Trigonal AgFe2IO6 from first principles

This crystal was modelled from LiNi2IO6 (R3) by replacing Ni by Fe, then replacing Li by Ag.

How was it computed?
The geometry is from HSE06 (our DFT code, 420 eV cutoff) under symmetry constraints. Single-point runs followed with LDA+U (VASP; U = 4 eV on Fe d, U = 7 eV on Cu d). Values from r2SCAN (our DFT code) follow a separate relaxation.

Computing times, on virtual CPUs of a shared AMD EPYC server
Method | k-points | One run
HSE06 (our DFT code) | 3×3×3 | 1.9 min on 1 CPU
r2SCAN (our DFT code) | 6×6×6 | 2.1 min on 1 CPU
LDA+U (VASP) | 6×6×6 | not given
r2SCAN+rVV10 (our DFT code) | 6×6×6 | 1.8 min on 1 CPU
MVS (VASP) | 6×6×6 | not given
HISS (our DFT code) | 3×3×3 | 2.1 min on 1 CPU
HSE06+BSE (VASP) | 6×6×6 | not given
PBEsol+DMFT (w2dynamics) | 8×8×8 | not given
One run is the wall time to compute the 10-atom cell from scratch, at fixed geometry with those k-points, plus any analysis of its bands, orbitals and charges, which differs between methods. Semilocal runs correct the energies, forces and stresses of HSE06 (our DFT code) and HISS (our DFT code) for a coarse k-mesh, and a single run's time leaves them out. The time of a method with +BSE in its name includes its semilocal bands and screening, but not the run whose gap it borrows. DMFT's k-points and times are for primitive cells, which can have fewer atoms, and one run covers its bands and all the iterations of its loop.

Spin-orbit coupling is left out of the properties listed below, though the crystal holds I. The formation energy's elemental references include the I2 molecule. The HSE06 k-mesh is coarse, which can put its gap about 0.05 eV off. Bulk AgFe2IO6 was computed with one antiparallel order, which can lower its symmetry. At its relaxed geometry under PBEsol, the parallel order ends about 435 meV per magnetic atom higher, and no other order was tried.

Where are the atoms?
The crystal is trigonal (R3). Its primitive cell in fractional coordinates:
a, b, c = 5.724, 5.724, 5.724 Å; α, β, γ = 57.42°, 57.42°, 57.42°
Ag 0.0139 0.0139 0.0139
O 0.1419 0.5354 0.9271
O 0.5354 0.9271 0.1419
O 0.9271 0.1419 0.5354
O 0.4598 0.0866 0.613
O 0.0866 0.613 0.4598
O 0.613 0.4598 0.0866
Fe 0.802 0.802 0.802
Fe 0.2555 0.2555 0.2555
I 0.467 0.467 0.467

What does the calculation predict?
Band gap (eV): HSE06 gives 3.33, r2SCAN gives 1.75, LDA+U gives 1.72
Formation energy (eV/atom): HSE06 gives −0.876, r2SCAN gives −0.917
Volume per atom (Å³): HSE06 gives 12.47, r2SCAN gives 12.30
Highest TO phonon at Γ (cm⁻¹): HSE06 gives 723, r2SCAN gives 672

PBEsol in our DFT code disagrees on the band gap, giving 0.84 eV. Dynamical mean-field theory (PBEsol+DMFT in w2dynamics; U = 7.2 eV and J = 0.82 eV on Fe d; a static U of 3 eV on I p and 8 eV on O p) describes the paramagnet at 600 K. Such results depend on U and J, and a gap is typically 0.6 eV off. The paramagnet is an insulator, whose states are 9% Fe d just below the gap and 22% just above. It has a gap of about 3.4 eV and unscreened d moments of up to 4.7 μB. Excitons were added by the Bethe-Salpeter equation (HSE06+BSE, in VASP), on r2SCAN bands moved rigidly to the gap of HSE06. In tests, such excitons' binding energies lay 10 to 90% above those of published calculations. The ions are held still. In a polar crystal their screening weakens the real binding, at times severalfold if it is well under 1 eV. In a magnet the binding energy is rough, and excitons that flip a spin are left out. The equation's k-mesh and limited bands can put its refractive index 5% off, or 10% near the absorption edge. HSE06's gap is often 1 to 3 eV too narrow in a wide-gap crystal, and about 1 eV in a thin film, which puts the excitons too low by as much, and an index up to 15% too high. In HSE06+BSE, the lowest direct exciton's binding energy is 0.55 eV, the lowest bright exciton's energy is 2.81 eV and the mean refractive index at 589 nm is 2.65. The binding energy counts from the smallest direct gap, and that exciton is bright.

What is known of its stability?
At 0 K, HSE06 finds no imaginary vibration at the zone centre, though PBEsol in our DFT code finds almost no stiffness against one strain.